Relaxed structures: AgInO2

The amount of Cr in AgInO2 was varied, by putting it in place of one Ag atom in cells of 52, 28 and 16 atoms. In each cell the atoms and the lattice relaxed.

AgInO2 (R-3m), relaxed in LDA+U (SIESTA):
{"group": "R-3m", "cell": {"a": 3.257, "c": 18.733}, "sites": [["Ag", "3a", 0, 0, 0], ["In", "3b", 0, 0, 0.5], ["O", "6c", 0, 0, 0.1093]]}

Cr substituting for Ag in AgInO2 (R-3m), 7.69% Cr, spin-polarized, relaxed in r2SCAN (our DFT code):
{"group": "R-3", "cell": {"a": 11.844, "c": 18.927}, "sites": [["Ag", "18f", 0.0269, 0.4372, 0.6665], ["Ag", "18f", 0.0512, 0.8731, 0.3328], ["Cr", "3a", 0, 0, 0], ["In", "3b", 0, 0, 0.5], ["In", "18f", 0.0257, 0.436, 0.1666], ["In", "18f", 0.0512, 0.8721, 0.8345], ["O", "6c", 0, 0, 0.105], ["O", "18f", 0.025, 0.4354, 0.5565], ["O", "18f", 0.0253, 0.4358, 0.7764], ["O", "18f", 0.051, 0.8729, 0.2225], ["O", "18f", 0.0514, 0.8719, 0.443]]}

Cr substituting for Ag in AgInO2 (R-3m), 7.69% Cr, spin-polarized, relaxed in PBEsol (our DFT code):
{"group": "R-3", "cell": {"a": 11.84, "c": 18.792}, "sites": [["Ag", "18f", 0.0273, 0.4372, 0.6665], ["Ag", "18f", 0.051, 0.8734, 0.3327], ["Cr", "3a", 0, 0, 0], ["In", "3b", 0, 0, 0.5], ["In", "18f", 0.0258, 0.4362, 0.1666], ["In", "18f", 0.0513, 0.8719, 0.8346], ["O", "6c", 0, 0, 0.1034], ["O", "18f", 0.0252, 0.4354, 0.5569], ["O", "18f", 0.0253, 0.4357, 0.776], ["O", "18f", 0.0509, 0.8733, 0.2227], ["O", "18f", 0.0514, 0.8718, 0.4426]]}

Cr substituting for Ag in AgInO2 (R-3m), 7.69% Cr, spin-polarized, relaxed in HSE06 (our DFT code):
{"group": "R-3", "cell": {"a": 11.882, "c": 18.855}, "sites": [["Ag", "18f", 0.0277, 0.4376, 0.6664], ["Ag", "18f", 0.0511, 0.8729, 0.3328], ["Cr", "3a", 0, 0, 0], ["In", "3b", 0, 0, 0.5], ["In", "18f", 0.0258, 0.436, 0.1666], ["In", "18f", 0.0512, 0.872, 0.8346], ["O", "6c", 0, 0, 0.1057], ["O", "18f", 0.025, 0.4353, 0.5561], ["O", "18f", 0.025, 0.4358, 0.7769], ["O", "18f", 0.051, 0.8729, 0.2222], ["O", "18f", 0.0514, 0.872, 0.4433]]}

Cr substituting for Ag in AgInO2 (R-3m), 14.3% Cr, spin-polarized, relaxed in r2SCAN (our DFT code):
{"group": "R-3", "cell": {"a": 8.691, "c": 18.897}, "sites": [["Ag", "18f", 0.0483, 0.239, 0.6671], ["Cr", "3a", 0, 0, 0], ["In", "3b", 0, 0, 0.5], ["In", "18f", 0.0476, 0.2378, 0.1652], ["O", "6c", 0, 0, 0.1052], ["O", "18f", 0.0465, 0.2378, 0.5568], ["O", "18f", 0.0471, 0.2356, 0.7775]]}

Cr substituting for Ag in AgInO2 (R-3m), 14.3% Cr, spin-polarized, relaxed in PBEsol (our DFT code):
{"group": "R-3", "cell": {"a": 8.687, "c": 18.77}, "sites": [["Ag", "18f", 0.0495, 0.2402, 0.6671], ["Cr", "3a", 0, 0, 0], ["In", "3b", 0, 0, 0.5], ["In", "18f", 0.0476, 0.238, 0.1653], ["O", "6c", 0, 0, 0.1041], ["O", "18f", 0.0468, 0.238, 0.5573], ["O", "18f", 0.0472, 0.2355, 0.7771]]}

Cr substituting for Ag in AgInO2 (R-3m), 25% Cr, spin-polarized, relaxed in r2SCAN (our DFT code):
{"group": "R-3m", "cell": {"a": 6.572, "c": 18.855}, "sites": [["Ag", "9e", 0, 0.5, 0], ["Cr", "3a", 0, 0, 0], ["In", "3b", 0, 0, 0.5], ["In", "9d", 0, 0.5, 0.5], ["O", "6c", 0, 0, 0.1058], ["O", "18h", 0.0014, 0.5007, 0.8895]]}

Cr substituting for Ag in AgInO2 (R-3m), 25% Cr, spin-polarized, relaxed in PBEsol (our DFT code):
{"group": "R-3m", "cell": {"a": 6.569, "c": 18.732}, "sites": [["Ag", "9e", 0, 0.5, 0], ["Cr", "3a", 0, 0, 0], ["In", "3b", 0, 0, 0.5], ["In", "9d", 0, 0.5, 0.5], ["O", "6c", 0, 0, 0.1046], ["O", "18h", 0.0017, 0.5009, 0.8899]]}

Cr substituting for Ag in AgInO2 (R-3m), 25% Cr, spin-polarized, relaxed in HSE06 (our DFT code):
{"group": "R-3m", "cell": {"a": 6.591, "c": 18.79}, "sites": [["Ag", "9e", 0, 0.5, 0], ["Cr", "3a", 0, 0, 0], ["In", "3b", 0, 0, 0.5], ["In", "9d", 0, 0.5, 0.5], ["O", "6c", 0, 0, 0.1061], ["O", "18h", 0.0015, 0.5007, 0.8891]]}

Cr substituting for Ag in AgInO2 (R-3m), 25% Cr, spin-polarized, relaxed in LDA+U (SIESTA):
{"group": "R-3m", "cell": {"a": 6.52, "c": 18.689}, "sites": [["Ag", "9e", 0, 0.5, 0], ["Cr", "3a", 0, 0, 0], ["In", "3b", 0, 0, 0.5], ["In", "9d", 0, 0.5, 0.5], ["O", "6c", 0, 0, 0.1063], ["O", "18h", 0.0007, 0.5003, 0.8905]]}
